Relaxed structures: In3GaBi4

In In3GaBi4, one Ga atom in 4 was replaced by Si or Zn. All runs used one cell of 32 atoms, in which the atoms and the lattice relaxed.

In3GaBi4 (P-43m), relaxed in r2SCAN:
{"group": "P-43m", "cell": {"a": 6.458}, "sites": [["Bi", "4e", 0.216, 0.216, 0.784], ["Ga", "1b", 0.5, 0.5, 0.5], ["In", "3c", 0, 0.5, 0.5]]}

In3GaBi4 (P-43m), relaxed in PBEsol:
{"group": "P-43m", "cell": {"a": 6.301}, "sites": [["Bi", "4e", 0.1987, 0.1987, 0.8013], ["Ga", "1b", 0.5, 0.5, 0.5], ["In", "3c", 0, 0.5, 0.5]]}

In3GaBi4 (P-43m), relaxed in r2SCAN+SOC:
{"group": "P-43m", "cell": {"a": 6.496}, "sites": [["Bi", "4e", 0.2162, 0.2162, 0.7838], ["Ga", "1b", 0.5, 0.5, 0.5], ["In", "3c", 0, 0.5, 0.5]]}

In3GaBi4 (P-43m), relaxed in HSE06:
{"group": "P-43m", "cell": {"a": 6.443}, "sites": [["Bi", "4e", 0.2152, 0.2152, 0.7848], ["Ga", "1b", 0.5, 0.5, 0.5], ["In", "3c", 0, 0.5, 0.5]]}

In3GaBi4 (P-43m), relaxed in HISS:
{"group": "P-43m", "cell": {"a": 6.429}, "sites": [["Bi", "4e", 0.2182, 0.2182, 0.7818], ["Ga", "1b", 0.5, 0.5, 0.5], ["In", "3c", 0, 0.5, 0.5]]}

Si substituting for Ga in In3GaBi4 (P-43m), 1 in 4, relaxed in r2SCAN:
{"group": "I-43m", "cell": {"a": 12.955}, "sites": [["Bi", "8c", 0.138, 0.138, 0.138], ["Bi", "24g", 0.1411, 0.3578, 0.3578], ["Ga", "6b", 0, 0, 0.5], ["In", "12d", 0, 0.25, 0.5], ["In", "12e", 0, 0, 0.2532], ["Si", "2a", 0, 0, 0]]}

Si substituting for Ga in In3GaBi4 (P-43m), 1 in 4, relaxed in PBEsol:
{"group": "I-43m", "cell": {"a": 12.561}, "sites": [["Bi", "8c", 0.1589, 0.1589, 0.1589], ["Bi", "24g", 0.1481, 0.1481, 0.6532], ["Ga", "6b", 0, 0, 0.5], ["In", "12d", 0, 0.25, 0.5], ["In", "12e", 0, 0, 0.236], ["Si", "2a", 0, 0, 0]]}

Si substituting for Ga in In3GaBi4 (P-43m), 1 in 4, relaxed in r2SCAN+SOC:
{"group": "I-43m", "cell": {"a": 13.008}, "sites": [["Bi", "8c", 0.1365, 0.1365, 0.1365], ["Bi", "24g", 0.1417, 0.3567, 0.3567], ["Ga", "6b", 0, 0, 0.5], ["In", "12d", 0, 0.25, 0.5], ["In", "12e", 0, 0, 0.2554], ["Si", "2a", 0, 0, 0]]}

Si substituting for Ga in In3GaBi4 (P-43m), 1 in 4, relaxed in HSE06:
{"group": "I-43m", "cell": {"a": 12.921}, "sites": [["Bi", "8c", 0.1388, 0.1388, 0.1388], ["Bi", "24g", 0.1412, 0.3578, 0.3578], ["Ga", "6b", 0, 0, 0.5], ["In", "12d", 0, 0.25, 0.5], ["In", "12e", 0, 0, 0.2523], ["Si", "2a", 0, 0, 0]]}

Zn substituting for Ga in In3GaBi4 (P-43m), 1 in 4, relaxed in r2SCAN:
{"group": "I-43m", "cell": {"a": 12.893}, "sites": [["Bi", "8c", 0.1438, 0.1438, 0.1438], ["Bi", "24g", 0.141, 0.141, 0.6426], ["Ga", "6b", 0, 0, 0.5], ["In", "12d", 0, 0.25, 0.5], ["In", "12e", 0, 0, 0.2451], ["Zn", "2a", 0, 0, 0]]}

Zn substituting for Ga in In3GaBi4 (P-43m), 1 in 4, relaxed in PBEsol:
{"group": "I-43m", "cell": {"a": 12.589}, "sites": [["Bi", "8c", 0.1512, 0.1512, 0.1512], ["Bi", "24g", 0.1494, 0.1494, 0.6508], ["Ga", "6b", 0, 0, 0.5], ["In", "12d", 0, 0.25, 0.5], ["In", "12e", 0, 0, 0.246], ["Zn", "2a", 0, 0, 0]]}

Zn substituting for Ga in In3GaBi4 (P-43m), 1 in 4, relaxed in r2SCAN+SOC:
{"group": "I-43m", "cell": {"a": 12.975}, "sites": [["Bi", "8c", 0.1424, 0.1424, 0.1424], ["Bi", "24g", 0.1407, 0.1407, 0.6426], ["Ga", "6b", 0, 0, 0.5], ["In", "12d", 0, 0.25, 0.5], ["In", "12e", 0, 0, 0.2457], ["Zn", "2a", 0, 0, 0]]}

Zn substituting for Ga in In3GaBi4 (P-43m), 1 in 4, relaxed in HSE06:
{"group": "I-43m", "cell": {"a": 12.861}, "sites": [["Bi", "8c", 0.1442, 0.1442, 0.1442], ["Bi", "24g", 0.1417, 0.1417, 0.6431], ["Ga", "6b", 0, 0, 0.5], ["In", "12d", 0, 0.25, 0.5], ["In", "12e", 0, 0, 0.2457], ["Zn", "2a", 0, 0, 0]]}

Zn substituting for Ga in In3GaBi4 (P-43m), 1 in 4, relaxed in HISS:
{"group": "I-43m", "cell": {"a": 12.838}, "sites": [["Bi", "8c", 0.1429, 0.1429, 0.1429], ["Bi", "24g", 0.1399, 0.1399, 0.6413], ["Ga", "6b", 0, 0, 0.5], ["In", "12d", 0, 0.25, 0.5], ["In", "12e", 0, 0, 0.2452], ["Zn", "2a", 0, 0, 0]]}
